Relaxed structures: HfTi3O8

The amount of Nb in HfTi3O8 was varied, by putting it in place of one Ti atom (site 1 of 3) in cells of 36 and 24 atoms. In each cell the atoms and the lattice relaxed.

HfTi3O8 (Cm), relaxed in PBE (Quantum ESPRESSO):
{"group": "Cm", "cell": {"a": 10.646, "b": 3.873, "c": 7.711, "beta": 110.99}, "sites": [["Hf", "2a", 0.2477, 0.5, 0.1289], ["O", "2a", 0.0307, 0.5, 0.0159], ["O", "2a", 0.0505, 0.5, 0.5255], ["O", "2a", 0.1933, 0, 0.0977], ["O", "2a", 0.2073, 0, 0.6042], ["O", "2a", 0.2966, 0.5, 0.892], ["O", "2a", 0.301, 0.5, 0.4118], ["O", "2a", 0.4607, 0.5, 0.7288], ["O", "2a", 0.4609, 0.5, 0.2365], ["Ti", "2a", 0.0076, 0, 0.499], ["Ti", "2a", 0.25, 0.5, 0.6245], ["Ti", "2a", 0.4939, 0.5, 0.9851]]}

Nb substituting for Ti (site 1 of 3) in HfTi3O8 (Cm), 11.1% Nb, relaxed in PBE (Quantum ESPRESSO):
36
Lattice="-2.8141 0 7.2045 5.3338 5.8443 0.0334 -5.3338 5.8443 -0.0334" pbc="T T T"
Nb -5.29 5.844 0.043
Ti 0.037 3.92 0.08
Ti 0.037 7.768 0.08
O 1.864 3.903 0.798
O -3.432 5.844 0.775
O 1.864 7.786 0.798
O -5.701 5.844 1.93
O -0.343 3.889 1.959
O -0.343 7.799 1.959
Ti 1.602 3.893 2.729
Ti 1.602 7.795 2.729
O -3.319 3.888 2.83
Ti -3.641 5.844 2.759
O -3.319 7.801 2.83
O 2.005 5.844 2.886
O -1.873 1.94 3.425
O -1.871 5.844 3.442
O -1.873 9.749 3.425
Ti -1.477 3.857 3.569
Ti 3.841 5.844 3.594
Ti -1.477 7.832 3.569
O -4.846 5.844 4.225
O 0.461 3.878 4.259
O 0.461 7.811 4.259
O -1.75 3.871 5.527
O -7.042 5.844 5.508
O -1.75 7.818 5.527
Hf -5.054 5.844 6.247
Hf 0.193 3.875 6.281
Hf 0.193 7.814 6.281
O -4.606 3.896 6.491
O 0.697 5.844 6.474
O -4.606 7.793 6.491
O -3.127 1.937 7.089
O -3.09 5.844 7.091
O -3.127 9.752 7.089

Nb substituting for Ti (site 1 of 3) in HfTi3O8 (Cm), 16.7% Nb, spin-polarized, relaxed in PBE (Quantum ESPRESSO):
24
Lattice="-5.3386 1.9535 -0.0294 -0.0006 7.8122 -0.0001 -2.5162 -1.9528 -7.2563" pbc="T T T"
Ti -7.822 3.908 -7.206
Nb -7.804 7.805 -7.2
O -5.949 -0.009 -6.478
O -5.999 3.914 -6.491
O -2.881 1.951 -5.304
O -2.87 5.865 -5.28
Ti -6.22 3.905 -4.547
Ti -6.193 7.818 -4.48
O -5.841 1.955 -4.415
O -5.842 5.858 -4.4
O -4.39 3.905 -3.828
O -4.393 7.816 -3.798
Ti -3.977 1.967 -3.728
Ti -4.019 5.849 -3.649
O -2.051 1.954 -2.997
O -2.049 5.858 -2.973
O -4.249 1.966 -1.694
O -4.275 5.847 -1.709
Hf -2.281 1.971 -0.982
Hf -2.33 5.842 -0.952
O -1.8 3.909 -0.729
O -1.822 7.809 -0.747
O -0.306 1.946 -0.117
O -0.313 5.865 -0.113
